Relaxed structures: Ba3Zr2O7

The amount of As in Ba3Zr2O7 was varied, by putting it in place of one O atom (site 2 of 3) in cells of 24 and 12 atoms. In each cell the atoms and the lattice relaxed.

Ba3Zr2O7 (I4/mmm), relaxed in PBE (CP2K):
{"group": "I4/mmm", "cell": {"a": 4.249, "c": 22.157}, "sites": [["Ba", "2a", 0, 0, 0], ["Ba", "4e", 0, 0, 0.1856], ["O", "2b", 0, 0, 0.5], ["O", "4e", 0, 0, 0.3078], ["O", "8g", 0, 0.5, 0.096], ["Zr", "4e", 0, 0, 0.403]]}

As substituting for O (site 2 of 3) in Ba3Zr2O7 (I4/mmm), 7.14% As, relaxed in PBEsol (VASP):
{"group": "Cmmm", "cell": {"a": 5.922, "b": 22.895, "c": 5.919}, "sites": [["As", "2d", 0, 0, 0.5], ["Ba", "2a", 0, 0, 0], ["Ba", "2c", 0, 0.5, 0.5], ["Ba", "4i", 0, 0.1899, 0], ["Ba", "4j", 0, 0.314, 0.5], ["O", "2b", 0, 0.5, 0], ["O", "4i", 0, 0.3068, 0], ["O", "4j", 0, 0.2016, 0.5], ["O", "16r", 0.2495, 0.1055, 0.2498], ["Zr", "4i", 0, 0.3984, 0], ["Zr", "4j", 0, 0.1136, 0.5]]}

As substituting for O (site 2 of 3) in Ba3Zr2O7 (I4/mmm), 7.14% As, relaxed in PBE (CP2K):
{"group": "Cmmm", "cell": {"a": 6.024, "b": 23.453, "c": 6.022}, "sites": [["As", "2d", 0, 0, 0.5], ["Ba", "2a", 0, 0, 0], ["Ba", "2c", 0, 0.5, 0.5], ["Ba", "4i", 0, 0.189, 0], ["Ba", "4j", 0, 0.3138, 0.5], ["O", "2b", 0, 0.5, 0], ["O", "4i", 0, 0.3083, 0], ["O", "4j", 0, 0.1996, 0.5], ["O", "16r", 0.2495, 0.1054, 0.2499], ["Zr", "4i", 0, 0.3981, 0], ["Zr", "4j", 0, 0.1127, 0.5]]}

As substituting for O (site 2 of 3) in Ba3Zr2O7 (I4/mmm), 14.3% As, spin-polarized, relaxed in PBEsol (VASP):
{"group": "I4/mmm", "cell": {"a": 4.227, "c": 24.083}, "sites": [["As", "2b", 0, 0, 0.5], ["Ba", "2a", 0, 0, 0], ["Ba", "4e", 0, 0, 0.1902], ["O", "4e", 0, 0, 0.2993], ["O", "8g", 0, 0.5, 0.1147], ["Zr", "4e", 0, 0, 0.3828]]}

As substituting for O (site 2 of 3) in Ba3Zr2O7 (I4/mmm), 14.3% As, spin-polarized, relaxed in PBE (CP2K):
{"group": "I4/mmm", "cell": {"a": 4.302, "c": 24.7}, "sites": [["As", "2b", 0, 0, 0.5], ["Ba", "2a", 0, 0, 0], ["Ba", "4e", 0, 0, 0.1899], ["O", "4e", 0, 0, 0.3009], ["O", "8g", 0, 0.5, 0.1149], ["Zr", "4e", 0, 0, 0.3828]]}
